Relaxed structures: TiTaWRu

In TiTaWRu, every Ru atom was replaced by Ag or Pt. Each began in the structure of TiTaWRu, and the atoms and the lattice relaxed within its symmetry.

TiTaWRu (P4mm), relaxed in AM05 (VASP):
{"group": "P4mm", "cell": {"a": 3.124, "c": 6.286}, "sites": [["Ru", "1b", 0.5, 0.5, 0.246], ["Ta", "1a", 0, 0, 0.4953], ["Ti", "1a", 0, 0, 0.0004], ["W", "1b", 0.5, 0.5, 0.7535]]}

TiTaWRu (P4mm), relaxed in vdW-DF2 (VASP):
{"group": "P4mm", "cell": {"a": 3.225, "c": 6.497}, "sites": [["Ru", "1b", 0.5, 0.5, 0.2457], ["Ta", "1a", 0, 0, 0.496], ["Ti", "1a", 0, 0, 0], ["W", "1b", 0.5, 0.5, 0.7535]]}

TiTaWRu (P4mm), relaxed in optB88-vdW (SIESTA):
{"group": "P4mm", "cell": {"a": 3.165, "c": 6.376}, "sites": [["Ru", "1b", 0.5, 0.5, 0.246], ["Ta", "1a", 0, 0, 0.496], ["Ti", "1a", 0, 0, 0.0004], ["W", "1b", 0.5, 0.5, 0.7529]]}

TiTaWAg (P4mm), relaxed in PBEsol (our DFT code):
{"group": "P4mm", "cell": {"a": 3.243, "c": 6.296}, "sites": [["Ag", "1b", 0.5, 0.5, 0.2415], ["Ta", "1a", 0, 0, 0.5201], ["Ti", "1a", 0, 0, 0.9825], ["W", "1b", 0.5, 0.5, 0.7511]]}

TiTaWAg (P4mm), relaxed in AM05 (VASP):
{"group": "P4mm", "cell": {"a": 3.235, "c": 6.293}, "sites": [["Ag", "1b", 0.5, 0.5, 0.2417], ["Ta", "1a", 0, 0, 0.5205], ["Ti", "1a", 0, 0, 0.9819], ["W", "1b", 0.5, 0.5, 0.7511]]}

TiTaWAg (P4mm), relaxed in vdW-DF2 (VASP):
{"group": "P4mm", "cell": {"a": 3.324, "c": 6.677}, "sites": [["Ag", "1b", 0.5, 0.5, 0.2399], ["Ta", "1a", 0, 0, 0.5278], ["Ti", "1a", 0, 0, 0.9754], ["W", "1b", 0.5, 0.5, 0.7521]]}

TiTaWAg (P4mm), relaxed in optB88-vdW (SIESTA):
{"group": "P4mm", "cell": {"a": 3.268, "c": 6.44}, "sites": [["Ag", "1b", 0.5, 0.5, 0.2408], ["Ta", "1a", 0, 0, 0.5233], ["Ti", "1a", 0, 0, 0.98], ["W", "1b", 0.5, 0.5, 0.7512]]}

TiTaWPt (P4mm), relaxed in PBEsol (our DFT code):
{"group": "P4mm", "cell": {"a": 3.217, "c": 6.16}, "sites": [["Pt", "1b", 0.5, 0.5, 0.2434], ["Ta", "1a", 0, 0, 0.5062], ["Ti", "1a", 0, 0, 0.9934], ["W", "1b", 0.5, 0.5, 0.7522]]}

TiTaWPt (P4mm), relaxed in AM05 (VASP):
{"group": "P4mm", "cell": {"a": 3.21, "c": 6.146}, "sites": [["Pt", "1b", 0.5, 0.5, 0.2436], ["Ta", "1a", 0, 0, 0.5063], ["Ti", "1a", 0, 0, 0.9931], ["W", "1b", 0.5, 0.5, 0.7522]]}

TiTaWPt (P4mm), relaxed in vdW-DF2 (VASP):
{"group": "P4mm", "cell": {"a": 3.317, "c": 6.384}, "sites": [["Pt", "1b", 0.5, 0.5, 0.2419], ["Ta", "1a", 0, 0, 0.5096], ["Ti", "1a", 0, 0, 0.9918], ["W", "1b", 0.5, 0.5, 0.7519]]}

TiTaWAg (P4mm), held on the lattice of TiTaWRu, relaxed in r2SCAN (our DFT code):
{"group": "P4mm", "cell": {"a": 3.148, "c": 6.348}, "sites": [["Ag", "1b", 0.5, 0.5, 0.2403], ["Ta", "1a", 0, 0, 0.5194], ["Ti", "1a", 0, 0, 0.982], ["W", "1b", 0.5, 0.5, 0.7535]]}

TiTaWAg (P4mm), held on the lattice of TiTaWRu, relaxed in PBEsol (our DFT code):
{"group": "P4mm", "cell": {"a": 3.131, "c": 6.302}, "sites": [["Ag", "1b", 0.5, 0.5, 0.2398], ["Ta", "1a", 0, 0, 0.5186], ["Ti", "1a", 0, 0, 0.9821], ["W", "1b", 0.5, 0.5, 0.7547]]}

TiTaWAg (P4mm), held on the lattice of TiTaWRu, relaxed in AM05 (VASP):
{"group": "P4mm", "cell": {"a": 3.124, "c": 6.286}, "sites": [["Ag", "1b", 0.5, 0.5, 0.24], ["Ta", "1a", 0, 0, 0.5186], ["Ti", "1a", 0, 0, 0.982], ["W", "1b", 0.5, 0.5, 0.7546]]}

TiTaWAg (P4mm), held on the lattice of TiTaWRu, relaxed in vdW-DF2 (VASP):
{"group": "P4mm", "cell": {"a": 3.225, "c": 6.497}, "sites": [["Ag", "1b", 0.5, 0.5, 0.2387], ["Ta", "1a", 0, 0, 0.5213], ["Ti", "1a", 0, 0, 0.9805], ["W", "1b", 0.5, 0.5, 0.7547]]}
